Relaxed structures: TaTiO4

Films of TaTiO4 with (010) faces were cut to different thicknesses. Each has the bulk's composition, and bare surfaces. Indices refer to the conventional cell of the ordered crystal (Cmmm). On the tetragonal axes of the simpler crystal in which Ti and Ta aren't told apart, (010) is of the type {110}. The in-plane lattice was held at the bulk's, and all atoms relaxed.

The (010) surface of TaTiO4 (Cmmm), 3.4 Å film, spin-polarized, relaxed in PBE (Quantum ESPRESSO):
6
Lattice="3.0207 0 0 0 6.6736 0 0 0 15.7171" pbc="T T F"
O 0 0 6.582
Ta 1.51 0 7.859
O 1.51 2.086 7.859
Ti 0 3.337 7.859
O 1.51 4.587 7.859
O 0 0 9.135

The (010) surface of TaTiO4 (Cmmm), 6.8 Å film, spin-polarized, relaxed in PBE (Quantum ESPRESSO):
12
Lattice="3.0207 0 0 0 6.6736 0 0 0 19.1227" pbc="T T F"
O 0 0 6.419
Ta 1.51 0 7.6
O 1.51 2.028 7.741
O 1.51 4.646 7.741
Ti 0 3.337 8.138
O 0 0 9.069
O 0 3.337 10.053
Ti 0 0 10.985
O 1.51 1.309 11.382
O 1.51 5.364 11.382
Ta 1.51 3.337 11.522
O 0 3.337 12.704

The (010) surface of TaTiO4 (Cmmm), 10.2 Å film, spin-polarized, relaxed in PBE (Quantum ESPRESSO):
18
Lattice="3.0207 0 0 0 6.6736 0 0 0 22.5284" pbc="T T F"
O 0 0 6.545
Ta 1.51 0 7.739
O 1.51 2.042 7.677
O 1.51 4.631 7.677
Ti 0 3.337 7.974
O 0 0 9.17
O 0 3.337 9.842
Ti 0 0 11.264
O 1.51 1.342 11.264
Ta 1.51 3.337 11.264
O 1.51 5.332 11.264
O 0 3.337 12.686
O 0 0 13.358
Ti 0 3.337 14.555
Ta 1.51 0 14.789
O 1.51 2.042 14.851
O 1.51 4.631 14.851
O 0 0 15.983

The (010) surface of TaTiO4 (Cmmm), 13.6 Å film, spin-polarized, relaxed in PBE (Quantum ESPRESSO):
24
Lattice="3.0207 0 0 0 6.6736 0 0 0 25.934" pbc="T T F"
O 0 0 6.477
Ta 1.51 0 7.672
O 1.51 2.043 7.695
O 1.51 4.63 7.695
Ti 0 3.337 8.053
O 0 0 9.1
O 0 3.337 9.924
Ti 0 0 11.146
O 1.51 1.343 11.206
O 1.51 5.331 11.206
Ta 1.51 3.337 11.364
O 0 3.337 12.733
O 0 0 13.201
Ta 1.51 0 14.57
O 1.51 1.994 14.728
O 1.51 4.68 14.728
Ti 0 3.337 14.788
O 0 0 16.01
O 0 3.337 16.834
Ti 0 0 17.881
O 1.51 1.293 18.239
O 1.51 5.38 18.239
Ta 1.51 3.337 18.262
O 0 3.337 19.457
